Relaxed structures: HfZrNbN3

Superlattices of HfZrNbN3 and TaZrNbN3 were built with (0001) interfaces. Each has n planes of Hf and then n of Ta, and n was varied. Each stands free: its atoms and lattice relaxed, so the two kinds of layer share one in-plane lattice. The two pure crystals are given unstrained, in the same structure.

HfTaZr2Nb2N6 (P3m1), 2 + 2 superlattice, unstable to distortion according to a learned potential, relaxed in PBE:
{"group": "P3m1", "cell": {"a": 3.18, "c": 31.169}, "sites": [["Hf", "1b", "1/3", "2/3", 0.6642], ["Hf", "1b", "1/3", "2/3", 0.9164], ["N", "1a", 0, 0, 0.128], ["N", "1a", 0, 0, 0.3758], ["N", "1a", 0, 0, 0.6235], ["N", "1a", 0, 0, 0.8756], ["N", "1b", "1/3", "2/3", 0.046], ["N", "1b", "1/3", "2/3", 0.2935], ["N", "1b", "1/3", "2/3", 0.5407], ["N", "1b", "1/3", "2/3", 0.7931], ["N", "1c", "2/3", "1/3", 0.2061], ["N", "1c", "2/3", "1/3", 0.454], ["N", "1c", "2/3", "1/3", 0.7062], ["N", "1c", "2/3", "1/3", 0.9583], ["Nb", "1c", "2/3", "1/3", 0.0859], ["Nb", "1c", "2/3", "1/3", 0.3336], ["Nb", "1c", "2/3", "1/3", 0.5816], ["Nb", "1c", "2/3", "1/3", 0.8335], ["Ta", "1b", "1/3", "2/3", 0.1666], ["Ta", "1b", "1/3", "2/3", 0.4147], ["Zr", "1a", 0, 0, 0.0029], ["Zr", "1a", 0, 0, 0.2506], ["Zr", "1a", 0, 0, 0.4985], ["Zr", "1a", 0, 0, 0.751]]}
